Relaxed structures: BaSi2

In BaSi2, one Si atom in 16 (site 2 of 3) was replaced by Ru or W. All runs used one cell of 24 atoms, in which the atoms and the lattice relaxed.

BaSi2 (Pnma), relaxed in HSEsol:
{"group": "Pnma", "cell": {"a": 8.874, "b": 6.663, "c": 11.416}, "sites": [["Ba", "4c", 0.0158, 0.25, 0.1908], ["Ba", "4c", 0.1591, 0.75, 0.4046], ["Si", "4c", 0.0851, 0.75, 0.0909], ["Si", "4c", 0.196, 0.25, 0.4655], ["Si", "8d", 0.1922, 0.0714, 0.6457]]}

Ru substituting for Si (site 2 of 3) in BaSi2 (Pnma), 1 in 16, relaxed in r2SCAN:
24
Lattice="0 -6.7804 0 -8.8354 0 0.2196 0.2833 0 -11.7603" pbc="T T T"
Si -0.955 -5.085 -11.42
Si -5.807 -1.695 -11.341
Ba -5.665 -5.085 -10.53
Si -2.364 -6.239 -9.932
Si -2.364 -3.931 -9.932
Ba 0.008 -1.695 -9.725
Ru -0.077 -5.085 -9.175
Ba -4.471 -1.695 -8.145
Si -7.218 -6.311 -7.638
Si -7.218 -3.859 -7.638
Si -5.204 -5.085 -7.063
Ba -1.661 -5.085 -6.84
Si -1.73 -1.695 -6.166
Si -7.129 -5.085 -5.593
Si -3.722 -1.695 -4.819
Ba -7.42 -1.695 -4.745
Si -1.778 -2.879 -4.081
Si -1.778 -0.511 -4.081
Ba -4.353 -5.085 -3.744
Ba -8.565 -5.085 -2.316
Si -6.009 -2.886 -1.656
Si -6.009 -0.504 -1.656
Si -8.005 -1.695 -1.027
Ba -2.848 -1.695 -0.989

Ru substituting for Si (site 2 of 3) in BaSi2 (Pnma), 1 in 16, relaxed in PBEsol:
24
Lattice="0 -6.652 0 -8.6726 0 0.2196 0.2855 0 -11.4657" pbc="T T T"
Si -1.153 -4.989 -11.247
Si -5.666 -1.663 -11.018
Ba -5.542 -4.989 -10.25
Si -2.393 -6.152 -9.62
Si -2.393 -3.826 -9.62
Ba -0.008 -1.663 -9.526
Ru -0.089 -4.989 -9.053
Ba -4.433 -1.663 -7.876
Si -7.134 -6.221 -7.45
Si -7.134 -3.757 -7.45
Si -5.093 -4.989 -6.875
Ba -1.609 -4.989 -6.634
Si -1.638 -1.663 -6.066
Si -7.023 -4.989 -5.397
Ba -7.228 -1.663 -4.621
Si -3.616 -1.663 -4.643
Si -1.639 -2.85 -3.969
Si -1.639 -0.476 -3.969
Ba -4.205 -4.989 -3.649
Ba -8.343 -4.989 -2.194
Si -5.858 -2.854 -1.635
Si -5.858 -0.472 -1.635
Si -7.873 -1.663 -1.039
Ba -2.79 -1.663 -0.981

Ru substituting for Si (site 2 of 3) in BaSi2 (Pnma), 1 in 16, relaxed in HSE06:
24
Lattice="0 -6.7552 0 -8.8123 0 0.2075 0.2672 0 -11.734" pbc="T T T"
Si -0.922 -5.066 -11.371
Si -5.815 -1.689 -11.33
Ba -5.672 -5.066 -10.507
Si -2.37 -6.218 -9.911
Si -2.37 -3.915 -9.911
Ba -0.014 -1.689 -9.713
Ru -0.093 -5.066 -9.128
Ba -4.46 -1.689 -8.135
Si -7.198 -6.293 -7.631
Si -7.198 -3.839 -7.631
Si -5.19 -5.066 -7.06
Ba -1.658 -5.066 -6.831
Si -1.73 -1.689 -6.157
Si -7.118 -5.066 -5.587
Si -3.725 -1.689 -4.814
Ba -7.421 -1.689 -4.742
Si -1.781 -2.872 -4.07
Si -1.781 -0.506 -4.07
Ba -4.351 -5.066 -3.751
Ba -8.551 -5.066 -2.321
Si -6 -2.88 -1.672
Si -6 -0.498 -1.672
Si -7.997 -1.689 -1.043
Ba -2.858 -1.689 -0.993

Ru substituting for Si (site 2 of 3) in BaSi2 (Pnma), 1 in 16, relaxed in HSEsol:
24
Lattice="0 -6.6791 0 -8.7114 0 0.2013 0.2595 0 -11.5803" pbc="T T T"
Si -0.966 -5.009 -11.245
Si -5.738 -1.67 -11.167
Ba -5.64 -5.009 -10.373
Si -2.39 -6.157 -9.775
Si -2.39 -3.861 -9.775
Ba -0.039 -1.67 -9.592
Ru -0.126 -5.009 -9.016
Ba -4.434 -1.67 -8.012
Si -7.136 -6.231 -7.53
Si -7.136 -3.788 -7.53
Si -5.127 -5.009 -6.973
Ba -1.636 -5.009 -6.737
Si -1.687 -1.67 -6.105
Si -7.043 -5.009 -5.495
Ba -7.312 -1.67 -4.674
Si -3.669 -1.67 -4.744
Si -1.724 -2.848 -4.025
Si -1.724 -0.492 -4.025
Ba -4.274 -5.009 -3.706
Ba -8.425 -5.009 -2.287
Si -5.914 -2.855 -1.656
Si -5.914 -0.484 -1.656
Si -7.908 -1.67 -1.039
Ba -2.81 -1.67 -0.989

W substituting for Si (site 2 of 3) in BaSi2 (Pnma), 1 in 16, spin-polarized, relaxed in r2SCAN:
24
Lattice="0 -6.8472 0 -8.9107 0 0.3084 0.3982 0 -11.5828" pbc="T T T"
Si -5.752 -1.712 -11.091
Ba -5.22 -5.135 -10.4
Si -2.201 -6.322 -9.602
W 0.102 -5.135 -9.578
Si -2.201 -3.948 -9.602
Ba 0.165 -1.712 -9.633
Ba -4.402 -1.712 -7.958
Si -7.21 -6.34 -7.502
Si -7.21 -3.931 -7.502
Si -5.201 -5.135 -6.866
Ba -1.508 -5.135 -6.549
Si -1.666 -1.712 -6.033
Si -7.137 -5.135 -5.41
Si -3.652 -1.712 -4.67
Ba -7.415 -1.712 -4.583
Si -1.689 -2.893 -3.947
Si -1.689 -0.53 -3.947
Ba -4.291 -5.135 -3.474
Ba -8.665 -5.135 -1.903
Si -6.095 -2.903 -1.577
Si -6.095 -0.52 -1.577
Ba -2.959 -1.712 -0.953
Si -8.077 -1.712 -0.935
Si -2.081 -5.135 -0.001

W substituting for Si (site 2 of 3) in BaSi2 (Pnma), 1 in 16, spin-polarized, relaxed in PBEsol (doubtful):
24
Lattice="0 -6.7001 0 -8.7114 0 0.2853 0.3719 0 -11.2183" pbc="T T T"
Si -5.637 -1.675 -10.702
Ba -5.229 -5.025 -10.048
Si -2.253 -6.202 -9.295
W 0.003 -5.025 -9.304
Si -2.253 -3.848 -9.295
Ba 0.108 -1.675 -9.306
Ba -4.372 -1.675 -7.662
Si -7.107 -6.233 -7.304
Si -7.107 -3.817 -7.304
Si -5.062 -5.025 -6.665
Ba -1.462 -5.025 -6.37
Si -1.587 -1.675 -5.912
Si -6.987 -5.025 -5.197
Ba -7.204 -1.675 -4.471
Si -3.553 -1.675 -4.463
Si -1.555 -2.858 -3.81
Si -1.555 -0.492 -3.81
Ba -4.116 -5.025 -3.365
Ba -8.417 -5.025 -1.819
Si -5.925 -2.864 -1.562
Si -5.925 -0.486 -1.562
Si -7.939 -1.675 -0.971
Ba -2.869 -1.675 -0.927
Si -2.072 -5.025 -0.075
